Cs3WO8 (I-42m)

This crystal was modelled from K3CrO8 (I-42m) by replacing K by Cs, then replacing Cr by W.

Method
Structure relaxed by r2SCAN in the program VASP. Relaxed separately: PBEsol (VASP), the machine-learned potential PET-OMat-S and revTPSS (VASP).

Computing times, on virtual CPUs of a shared AMD EPYC server
Method | k-points | One run
r2SCAN (VASP) | 7×7×7 | 1.7 min on 8 CPUs
PBEsol (VASP) | 7×7×7 | 4.1 min on 2 CPUs
revTPSS (VASP) | 7×7×7 | 2.3 min on 8 CPUs
TM (VASP) | 7×7×7 | 13 min on 2 CPUs
PET-OMat-S | n/a | under 1 s on 1 CPU
One run is the wall time to compute the 12-atom cell from scratch, at fixed geometry with those k-points, plus any analysis of its bands, orbitals and charges, which differs between methods.

A machine-learned potential finds that this structure, once disturbed, distorts and gains at least 106 meV per atom. Optical values are for the mean permittivity over polarisations, from direct transitions, broadened by 0.1 eV or more, and lack excitons, local fields and phonons. They have a k-mesh of their own (10×10×10), which can leave them a few per cent off. In tests on transparent crystals, the index at 589 nm was typically 11% too high in PBEsol and 6% too high in r2SCAN. In tests on known crystals, the index and extinction at 193 nm were typically 0.1 off, and at times 0.6.

Structure
The crystal is tetragonal (I-42m). Its primitive cell in extended XYZ format, in Å:
12
Lattice="-3.6751 3.6751 4.2518 3.6751 -3.6751 4.2518 3.6751 3.6751 -4.2518" pbc="T T T"
O 0.893 0.893 2.763
O 0.893 -0.893 5.74
O 2.782 2.782 -1.489
O -0.893 0.893 5.74
O 1.42 1.42 4.243
O 1.42 -1.42 4.26
O 2.255 2.255 -0.009
O -1.42 1.42 4.26
Cs 0 0 0
Cs 0 3.675 2.126
Cs 3.675 0 2.126
W 0 0 4.252

Stability
At 0 K, PET-OMat-S finds no imaginary vibration at the zone centre.

Properties
Property | r2SCAN | PBEsol | PET-OMat-S | revTPSS
Formation energy (eV/atom) | −1.265 | −1.237 | n/a | −1.122
Volume per atom (Å³) | 19.14 | 18.57 | 19.92 | 19.46
Reflectance at 589 nm (%) | 7.1 | 8.9 | n/a | n/a
Refractive index at 589 nm | 1.73 | 1.85 | n/a | n/a
Extinction coefficient at 193 nm | 1.19 | 0.77 | n/a | n/a
Bulk modulus (GPa) | n/a | n/a | 23 | n/a

It has no band gap in r2SCAN, and the states at the Fermi level are mainly O p. The hybrid HSE06 in the program VASP has no result, as it failed a test of convergence.